Relaxed structures: V4WIr5

Films of V4WIr5 were cut with (110) or (101) faces. Each has the bulk's composition, and bare surfaces. Indices refer to the conventional cell of the ordered crystal (P4/mmm). On the tetragonal axes of the simpler crystal in which V and W aren't told apart, (110) is of the type {110} and (101) is of the type {501}. The in-plane lattice was held at the bulk's, and all atoms relaxed.

The (101) surface of V4WIr5 (P4/mmm), 10.8 Å film, relaxed in r2SCAN:
40
Lattice="18.6618 0 0 0 2.7429 0 0 0 23.2601" pbc="T T F"
V 10.786 0 6.67
Ir 2.002 1.371 6.819
Ir 5.107 1.371 7.159
V 14.516 0 7.271
Ir 8.823 1.371 7.47
W 18.532 0 7.713
Ir 12.491 1.371 7.928
V 6.798 0 8.323
V 3.415 0 8.428
Ir 16.302 1.371 8.44
V 10.34 0 9.017
Ir 1.403 1.371 9.403
V 14.178 0 9.627
Ir 5.227 1.371 9.954
Ir 8.18 1.371 10.16
W 17.872 0 10.259
Ir 12.03 1.371 10.605
V 3.113 0 11.029
Ir 15.744 1.371 11.243
V 10.014 0 11.532
V 6.648 0 11.728
Ir 0.918 1.371 12.017
V 13.549 0 12.231
Ir 4.632 1.371 12.655
W 17.452 0 13.001
Ir 8.482 1.371 13.1
Ir 11.435 1.371 13.306
V 2.484 0 13.633
Ir 15.259 1.371 13.857
V 6.322 0 14.243
V 13.247 0 14.832
Ir 0.36 1.371 14.82
V 9.864 0 14.937
Ir 4.171 1.371 15.332
W 16.792 0 15.547
Ir 7.839 1.371 15.79
V 2.145 0 15.989
Ir 11.554 1.371 16.101
Ir 14.66 1.371 16.441
V 5.876 0 16.59

The (101) surface of V4WIr5 (P4/mmm), 10.8 Å film, relaxed in PBEsol:
40
Lattice="18.6269 0 0 0 2.727 0 0 0 23.2601" pbc="T T F"
V 10.772 0 6.681
Ir 2.013 1.363 6.852
Ir 5.062 1.363 7.177
V 14.483 0 7.28
Ir 8.817 1.363 7.492
W 18.486 0 7.712
Ir 12.462 1.363 7.965
V 6.781 0 8.302
V 3.414 0 8.478
Ir 16.263 1.363 8.475
V 10.315 0 9.052
Ir 1.386 1.363 9.405
V 14.14 0 9.654
Ir 5.223 1.363 9.954
Ir 8.16 1.363 10.15
W 17.834 0 10.269
Ir 12.003 1.363 10.618
V 3.1 0 11.042
Ir 15.712 1.363 11.253
V 9.982 0 11.532
V 6.649 0 11.728
Ir 0.918 1.363 12.007
V 13.531 0 12.218
Ir 4.628 1.363 12.643
W 17.424 0 12.991
Ir 8.47 1.363 13.11
Ir 11.408 1.363 13.306
V 2.491 0 13.606
Ir 15.244 1.363 13.856
V 6.316 0 14.208
V 13.217 0 14.782
Ir 0.368 1.363 14.785
V 9.85 0 14.958
Ir 4.169 1.363 15.295
W 16.772 0 15.548
Ir 7.813 1.363 15.768
V 2.148 0 15.98
Ir 11.569 1.363 16.083
Ir 14.618 1.363 16.408
V 5.858 0 16.579
